La5Ag2Sn (I4/mcm)

This crystal was derived from La5Zn2Sn (I4/mcm) by replacing Zn by Ag.

Structure relaxed by r2SCAN in our DFT code. Also run on that structure: the hybrid HSE06 (our DFT code). Relaxed separately: PBEsol (our DFT code) and the machine-learned potential PET-OMat-S.

Computing times, on virtual CPUs of a shared AMD EPYC server
Method | k-points | One run
r2SCAN (our DFT code) | 5×5×5 | 84 s on 2 CPUs
r2SCAN (VASP) | 5×5×5 | not given
PBEsol (our DFT code) | 5×5×5 | 93 s on 1 CPU
SCAN+rVV10 (VASP) | 5×5×5 | not given
HSE06 (our DFT code) | 5×5×5 | 77 s on 16 CPUs
PET-OMat-S | n/a | under 1 s on 1 CPU
One run is the wall time to compute the 16-atom cell from scratch, at fixed geometry with those k-points, plus any analysis of its bands, orbitals and charges, which differs between methods.

HSE06 tends to make a metal's bands too wide and its moments too large, so a GGA is often nearer to measurement. The density of states is a broadened average over interpolated bands, and can be 20% or more from the value at the Fermi level itself.

Tetragonal, I4/mcm (No. 140), with a = 8.559 Å, c = 13.680 Å
Ag 8h (0.371, 0.129, 0)
Sn 4a (0, 0, 1/4)
La 4c (0, 0, 0), 16l (0.158, 0.342, 0.1492)

Property | r2SCAN | HSE06 | PBEsol | PET-OMat-S
Formation energy (eV/atom) | −0.400 | n/a | −0.346 | −0.365
Volume per atom (Å³) | 31.32 | n/a | 29.44 | 31.36
Bulk modulus (GPa) | n/a | n/a | 45 | 40
Density of states within 0.4 eV of E_F (states/eV per atom) | 1.19 | 0.97 | 1.34 | n/a
Shear modulus (GPa) | n/a | n/a | 16 | 13
Debye temperature from elasticity (K) | n/a | n/a | 161 | 144
Highest phonon at Γ (cm⁻¹) | n/a | n/a | 128 | 108

It has no band gap in r2SCAN, and the states at the Fermi level are mainly La d. It has none in HSE06 either.

At 0 K, PBEsol finds a vibration that is very soft or unstable.